Crystal record: Mg2KInS4 (I-42m)

Mg2KInS4 was derived from Mg2AgInS4 (I-42m) by replacing Ag by K.

Our DFT code relaxed the cell in r2SCAN, with our DFT code's soft PAW datasets, plane waves to 500 eV, Gaussian smearing of 0.02 eV. That geometry also served for the hybrid HSE06 (VASP). A copy was also relaxed with PBEsol (our DFT code).

Computing times, on virtual CPUs of a shared AMD EPYC server
Method | k-points | One run
r2SCAN (our DFT code) | 6×6×6 | 72 s on 1 CPU
PBEsol (our DFT code) | 6×6×6 | 32 s on 1 CPU
r2SCAN+D4 (our DFT code) | 6×6×6 | 37 s on 1 CPU
TASK (GPAW) | 6×6×6 | not given
HSE06 (VASP) | 3×3×3 | not given
HISS (our DFT code) | 3×3×3 | 60 s on 1 CPU
One run is the wall time to compute the 8-atom cell from scratch, at fixed geometry with those k-points, plus any analysis of its bands, orbitals and charges, which differs between methods.

The cell's proportions changed by 38% as it relaxed. The formation energy's elemental references include the S8 molecule.

The crystal is tetragonal (I-42m). Its primitive cell in POSCAR format:
Mg2KInS4
1.0
-3.2657 3.2657 4.7235
3.2657 -3.2657 4.7235
3.2657 3.2657 -4.7235
Mg S K In
2 4 1 1
Direct
0.25 0.75 0.5
0.75 0.25 0.5
0.1318 0.5603 0
0.4397 0.4397 0.5715
0.5603 0.1318 0
0.8682 0.8682 0.4285
0 0 0
0.5 0.5 0

K has 4 S at 3.01 Å; Mg has 4 S at 2.50 Å; In has 4 S at 2.46 Å.

Property | r2SCAN | HSE06 | PBEsol
Band gap (eV) | 2.94 | 3.40 | 2.29
Formation energy (eV/atom) | −1.329 | n/a | −1.113
Volume per atom (Å³) | 25.19 | n/a | 24.57
Mean static permittivity | 7.4 | n/a | 8.2
Bulk modulus (GPa) | n/a | n/a | 34
Harmonic-mean electron mass (m_e) | 0.284 | n/a | 0.251

In r2SCAN the gap is direct; the valence edge is mainly S p; the conduction edge is mainly Mg s and S s. TASK in the program GPAW disagrees on the harmonic-mean electron mass, giving 0.421 m_e.

At 0 K, r2SCAN finds no imaginary vibration at the zone centre.